Relaxed structures: Sc3Ru2Au

In Sc3Ru2Au, a fraction x of the Ru atoms was replaced by Os. Every composition used one cell of 12 atoms with 4 of these sites, and the atoms and the lattice relaxed.

Sc3Ru2Au (P4/mmm), relaxed in SCAN+rVV10 (VASP):
{"group": "P4/mmm", "cell": {"a": 3.255, "c": 9.589}, "sites": [["Au", "1d", 0.5, 0.5, 0.5], ["Ru", "2h", 0.5, 0.5, 0.1668], ["Sc", "1a", 0, 0, 0], ["Sc", "2g", 0, 0, 0.3204]]}

Sc3Ru2Au (P4/mmm), relaxed in HSE06 (our DFT code):
{"group": "P4/mmm", "cell": {"a": 3.267, "c": 9.663}, "sites": [["Au", "1d", 0.5, 0.5, 0.5], ["Ru", "2h", 0.5, 0.5, 0.1669], ["Sc", "1a", 0, 0, 0], ["Sc", "2g", 0, 0, 0.3158]]}

Sc3Ru2Au (P4/mmm), relaxed in HSEsol (our DFT code):
{"group": "P4/mmm", "cell": {"a": 3.238, "c": 9.565}, "sites": [["Au", "1d", 0.5, 0.5, 0.5], ["Ru", "2h", 0.5, 0.5, 0.167], ["Sc", "1a", 0, 0, 0], ["Sc", "2g", 0, 0, 0.3165]]}

Sc6OsRu3Au2 (I4mm), relaxed in PBEsol (our DFT code):
{"group": "I4mm", "cell": {"a": 4.584, "c": 19.177}, "sites": [["Au", "2a", 0, 0, 0.2503], ["Au", "2a", 0, 0, 0.7504], ["Os", "2a", 0, 0, 0.0827], ["Ru", "2a", 0, 0, 0.4164], ["Ru", "2a", 0, 0, 0.5831], ["Ru", "2a", 0, 0, 0.9164], ["Sc", "4b", 0, 0.5, 0.0001], ["Sc", "4b", 0, 0.5, 0.1589], ["Sc", "4b", 0, 0.5, 0.3414]]}

Sc6OsRu3Au2 (I4mm), relaxed in r2SCAN+SOC (our DFT code):
{"group": "I4mm", "cell": {"a": 4.627, "c": 19.27}, "sites": [["Au", "2a", 0, 0, 0.2504], ["Au", "2a", 0, 0, 0.7504], ["Os", "2a", 0, 0, 0.0831], ["Ru", "2a", 0, 0, 0.416], ["Ru", "2a", 0, 0, 0.5835], ["Ru", "2a", 0, 0, 0.916], ["Sc", "4b", 0, 0.5, 0.0001], ["Sc", "4b", 0, 0.5, 0.1591], ["Sc", "4b", 0, 0.5, 0.3411]]}

Sc3OsRuAu (I4/mmm), relaxed in PBEsol (our DFT code):
{"group": "I4/mmm", "cell": {"a": 4.586, "c": 19.201}, "sites": [["Au", "2a", 0, 0, 0], ["Au", "2b", 0, 0, 0.5], ["Os", "4e", 0, 0, 0.3329], ["Ru", "4e", 0, 0, 0.1666], ["Sc", "4d", 0, 0.5, 0.25], ["Sc", "8g", 0, 0.5, 0.0913]]}

Sc3OsRuAu (I4/mmm), relaxed in r2SCAN+SOC (our DFT code):
{"group": "I4/mmm", "cell": {"a": 4.629, "c": 19.284}, "sites": [["Au", "2a", 0, 0, 0], ["Au", "2b", 0, 0, 0.5], ["Os", "4e", 0, 0, 0.3334], ["Ru", "4e", 0, 0, 0.1661], ["Sc", "4d", 0, 0.5, 0.25], ["Sc", "8g", 0, 0.5, 0.091]]}

Sc3OsRuAu (I4/mmm), relaxed in SCAN+rVV10 (VASP):
{"group": "I4/mmm", "cell": {"a": 4.603, "c": 19.188}, "sites": [["Au", "2a", 0, 0, 0], ["Au", "2b", 0, 0, 0.5], ["Os", "4e", 0, 0, 0.3332], ["Ru", "4e", 0, 0, 0.1665], ["Sc", "4d", 0, 0.5, 0.25], ["Sc", "8g", 0, 0.5, 0.0901]]}

Sc3OsRuAu (I4/mmm), relaxed in HSE06 (our DFT code):
{"group": "I4/mmm", "cell": {"a": 4.626, "c": 19.347}, "sites": [["Au", "2a", 0, 0, 0], ["Au", "2b", 0, 0, 0.5], ["Os", "4e", 0, 0, 0.3331], ["Ru", "4e", 0, 0, 0.1665], ["Sc", "4d", 0, 0.5, 0.25], ["Sc", "8g", 0, 0.5, 0.0923]]}

Sc3OsRuAu (I4/mmm), relaxed in HSEsol (our DFT code):
{"group": "I4/mmm", "cell": {"a": 4.587, "c": 19.143}, "sites": [["Au", "2a", 0, 0, 0], ["Au", "2b", 0, 0, 0.5], ["Os", "4e", 0, 0, 0.3332], ["Ru", "4e", 0, 0, 0.1664], ["Sc", "4d", 0, 0.5, 0.25], ["Sc", "8g", 0, 0.5, 0.0918]]}

Sc6Os3RuAu2 (I4mm), relaxed in PBEsol (our DFT code):
{"group": "I4mm", "cell": {"a": 4.588, "c": 19.209}, "sites": [["Au", "2a", 0, 0, 0.2503], ["Au", "2a", 0, 0, 0.7504], ["Os", "2a", 0, 0, 0.0828], ["Os", "2a", 0, 0, 0.5828], ["Os", "2a", 0, 0, 0.9168], ["Ru", "2a", 0, 0, 0.4163], ["Sc", "4b", 0, 0.5, 0.0001], ["Sc", "4b", 0, 0.5, 0.1588], ["Sc", "4b", 0, 0.5, 0.3414]]}

Sc6Os3RuAu2 (I4mm), relaxed in r2SCAN+SOC (our DFT code):
{"group": "I4mm", "cell": {"a": 4.631, "c": 19.292}, "sites": [["Au", "2a", 0, 0, 0.2503], ["Au", "2a", 0, 0, 0.7504], ["Os", "2a", 0, 0, 0.0833], ["Os", "2a", 0, 0, 0.5832], ["Os", "2a", 0, 0, 0.9163], ["Ru", "2a", 0, 0, 0.4158], ["Sc", "4b", 0, 0.5, 0.0001], ["Sc", "4b", 0, 0.5, 0.1591], ["Sc", "4b", 0, 0.5, 0.3411]]}

Sc3Os2Au (P4/mmm), relaxed in r2SCAN (our DFT code):
{"group": "P4/mmm", "cell": {"a": 3.274, "c": 9.684}, "sites": [["Au", "1d", 0.5, 0.5, 0.5], ["Os", "2h", 0.5, 0.5, 0.1663], ["Sc", "1a", 0, 0, 0], ["Sc", "2g", 0, 0, 0.3167]]}

Sc3Os2Au (P4/mmm), relaxed in PBEsol (our DFT code):
{"group": "P4/mmm", "cell": {"a": 3.246, "c": 9.607}, "sites": [["Au", "1d", 0.5, 0.5, 0.5], ["Os", "2h", 0.5, 0.5, 0.1661], ["Sc", "1a", 0, 0, 0], ["Sc", "2g", 0, 0, 0.3174]]}

Sc3Os2Au (P4/mmm), relaxed in r2SCAN+SOC (our DFT code):
{"group": "P4/mmm", "cell": {"a": 3.276, "c": 9.654}, "sites": [["Au", "1d", 0.5, 0.5, 0.5], ["Os", "2h", 0.5, 0.5, 0.1671], ["Sc", "1a", 0, 0, 0], ["Sc", "2g", 0, 0, 0.318]]}

Sc3Os2Au (P4/mmm), relaxed in SCAN+rVV10 (VASP):
{"group": "P4/mmm", "cell": {"a": 3.256, "c": 9.583}, "sites": [["Au", "1d", 0.5, 0.5, 0.5], ["Os", "2h", 0.5, 0.5, 0.1668], ["Sc", "1a", 0, 0, 0], ["Sc", "2g", 0, 0, 0.3195]]}

Sc3Os2Au (P4/mmm), relaxed in HSE06 (our DFT code):
{"group": "P4/mmm", "cell": {"a": 3.275, "c": 9.673}, "sites": [["Au", "1d", 0.5, 0.5, 0.5], ["Os", "2h", 0.5, 0.5, 0.1663], ["Sc", "1a", 0, 0, 0], ["Sc", "2g", 0, 0, 0.315]]}

Sc3Os2Au (P4/mmm), relaxed in HSEsol (our DFT code):
{"group": "P4/mmm", "cell": {"a": 3.247, "c": 9.576}, "sites": [["Au", "1d", 0.5, 0.5, 0.5], ["Os", "2h", 0.5, 0.5, 0.1665], ["Sc", "1a", 0, 0, 0], ["Sc", "2g", 0, 0, 0.3162]]}
